Relaxed structures: Ti6Ga2C

In Ti6Ga2C, one Ga atom in 8 was replaced by Al, Si or Zn. All runs used one cell of 36 atoms, in which the atoms and the lattice relaxed.

Ti6Ga2C (Fm-3m), spin-polarized, relaxed in HSE06 (doubtful):
{"group": "Fm-3m", "cell": {"a": 8.156}, "sites": [["C", "4a", 0, 0, 0], ["Ga", "8c", 0.25, 0.25, 0.25], ["Ti", "24e", 0, 0, 0.2541]]}

Ti6Ga2C (Fm-3m), spin-polarized, relaxed in HISS (doubtful):
{"group": "Fm-3m", "cell": {"a": 8.183}, "sites": [["C", "4a", 0, 0, 0], ["Ga", "8c", 0.25, 0.25, 0.25], ["Ti", "24e", 0, 0, 0.2544]]}

Al substituting for Ga in Ti6Ga2C (Fm-3m), 1 in 8, spin-polarized, relaxed in PBEsol:
{"group": "P-43m", "cell": {"a": 8.11}, "sites": [["Al", "1b", 0.5, 0.5, 0.5], ["C", "4e", 0.2504, 0.2504, 0.7496], ["Ga", "1a", 0, 0, 0], ["Ga", "3c", 0, 0.5, 0.5], ["Ga", "3d", 0, 0, 0.5], ["Ti", "12i", 0.0049, 0.2496, 0.2496], ["Ti", "12i", 0.2491, 0.2491, 0.4941]]}

Al substituting for Ga in Ti6Ga2C (Fm-3m), 1 in 8, spin-polarized, relaxed in r2SCAN (doubtful):
{"group": "P-43m", "cell": {"a": 8.183}, "sites": [["Al", "1b", 0.5, 0.5, 0.5], ["C", "4e", 0.2503, 0.2503, 0.7497], ["Ga", "1a", 0, 0, 0], ["Ga", "3c", 0, 0.5, 0.5], ["Ga", "3d", 0, 0, 0.5], ["Ti", "12i", 0.0041, 0.2496, 0.2496], ["Ti", "12i", 0.2493, 0.2493, 0.4951]]}

Al substituting for Ga in Ti6Ga2C (Fm-3m), 1 in 8, spin-polarized, relaxed in HSE06 (doubtful):
{"group": "P-43m", "cell": {"a": 8.163}, "sites": [["Al", "1b", 0.5, 0.5, 0.5], ["C", "4e", 0.2503, 0.2503, 0.7497], ["Ga", "1a", 0, 0, 0], ["Ga", "3c", 0, 0.5, 0.5], ["Ga", "3d", 0, 0, 0.5], ["Ti", "12i", 0.0038, 0.2497, 0.2497], ["Ti", "12i", 0.2496, 0.2496, 0.4954]]}

Al substituting for Ga in Ti6Ga2C (Fm-3m), 1 in 8, spin-polarized, relaxed in HISS (doubtful):
{"group": "P-43m", "cell": {"a": 8.19}, "sites": [["Al", "1b", 0.5, 0.5, 0.5], ["C", "4e", 0.2514, 0.2514, 0.7486], ["Ga", "1a", 0, 0, 0], ["Ga", "3c", 0, 0.5, 0.5], ["Ga", "3d", 0, 0, 0.5], ["Ti", "12i", 0.0032, 0.2486, 0.2486], ["Ti", "12i", 0.2482, 0.2482, 0.4947]]}

Si substituting for Ga in Ti6Ga2C (Fm-3m), 1 in 8, spin-polarized, relaxed in PBEsol:
{"group": "P-43m", "cell": {"a": 8.091}, "sites": [["C", "4e", 0.2477, 0.2477, 0.7523], ["Ga", "1a", 0, 0, 0], ["Ga", "3c", 0, 0.5, 0.5], ["Ga", "3d", 0, 0, 0.5], ["Si", "1b", 0.5, 0.5, 0.5], ["Ti", "12i", 0.0066, 0.2513, 0.2513], ["Ti", "12i", 0.2554, 0.2554, 0.4955]]}

Si substituting for Ga in Ti6Ga2C (Fm-3m), 1 in 8, spin-polarized, relaxed in r2SCAN (doubtful):
{"group": "P-43m", "cell": {"a": 8.16}, "sites": [["C", "4e", 0.2469, 0.2469, 0.7531], ["Ga", "1a", 0, 0, 0], ["Ga", "3c", 0, 0.5, 0.5], ["Ga", "3d", 0, 0, 0.5], ["Si", "1b", 0.5, 0.5, 0.5], ["Ti", "12i", 0.0066, 0.2521, 0.2521], ["Ti", "12i", 0.2563, 0.2563, 0.4963]]}

Si substituting for Ga in Ti6Ga2C (Fm-3m), 1 in 8, spin-polarized, relaxed in HSE06 (doubtful):
{"group": "P-43m", "cell": {"a": 8.142}, "sites": [["C", "4e", 0.2461, 0.2461, 0.7539], ["Ga", "1a", 0, 0, 0], ["Ga", "3c", 0, 0.5, 0.5], ["Ga", "3d", 0, 0, 0.5], ["Si", "1b", 0.5, 0.5, 0.5], ["Ti", "12i", 0.0071, 0.2528, 0.2528], ["Ti", "12i", 0.2578, 0.2578, 0.4971]]}

Si substituting for Ga in Ti6Ga2C (Fm-3m), 1 in 8, spin-polarized, relaxed in HISS (doubtful):
{"group": "P-43m", "cell": {"a": 8.136}, "sites": [["C", "4e", 0.2453, 0.2453, 0.7547], ["Ga", "1a", 0, 0, 0], ["Ga", "3c", 0, 0.5, 0.5], ["Ga", "3d", 0, 0, 0.5], ["Si", "1b", 0.5, 0.5, 0.5], ["Ti", "12i", 0.0081, 0.2533, 0.2533], ["Ti", "12i", 0.26, 0.26, 0.4996]]}

Zn substituting for Ga in Ti6Ga2C (Fm-3m), 1 in 8, spin-polarized, relaxed in PBEsol:
{"group": "P-43m", "cell": {"a": 8.102}, "sites": [["C", "4e", 0.2502, 0.2502, 0.7498], ["Ga", "1a", 0, 0, 0], ["Ga", "3c", 0, 0.5, 0.5], ["Ga", "3d", 0, 0, 0.5], ["Ti", "12i", 0.0054, 0.2499, 0.2499], ["Ti", "12i", 0.2496, 0.2496, 0.4951], ["Zn", "1b", 0.5, 0.5, 0.5]]}

Zn substituting for Ga in Ti6Ga2C (Fm-3m), 1 in 8, spin-polarized, relaxed in r2SCAN (doubtful):
{"group": "P-43m", "cell": {"a": 8.176}, "sites": [["C", "4e", 0.2501, 0.2501, 0.7499], ["Ga", "1a", 0, 0, 0], ["Ga", "3c", 0, 0.5, 0.5], ["Ga", "3d", 0, 0, 0.5], ["Ti", "12i", 0.0044, 0.2499, 0.2499], ["Ti", "12i", 0.2499, 0.2499, 0.4958], ["Zn", "1b", 0.5, 0.5, 0.5]]}

Zn substituting for Ga in Ti6Ga2C (Fm-3m), 1 in 8, spin-polarized, relaxed in HSE06 (doubtful):
{"group": "P-43m", "cell": {"a": 8.158}, "sites": [["C", "4e", 0.2503, 0.2503, 0.7497], ["Ga", "1a", 0, 0, 0], ["Ga", "3c", 0, 0.5, 0.5], ["Ga", "3d", 0, 0, 0.5], ["Ti", "12i", 0.0037, 0.2499, 0.2499], ["Ti", "12i", 0.2493, 0.2493, 0.4964], ["Zn", "1b", 0.5, 0.5, 0.5]]}

Zn substituting for Ga in Ti6Ga2C (Fm-3m), 1 in 8, spin-polarized, relaxed in HISS (doubtful):
{"group": "P-43m", "cell": {"a": 8.186}, "sites": [["C", "4e", 0.2503, 0.2503, 0.7497], ["Ga", "1a", 0, 0, 0], ["Ga", "3c", 0, 0.5, 0.5], ["Ga", "3d", 0, 0, 0.5], ["Ti", "12i", 0.0045, 0.2493, 0.2493], ["Ti", "12i", 0.2496, 0.2496, 0.4955], ["Zn", "1b", 0.5, 0.5, 0.5]]}
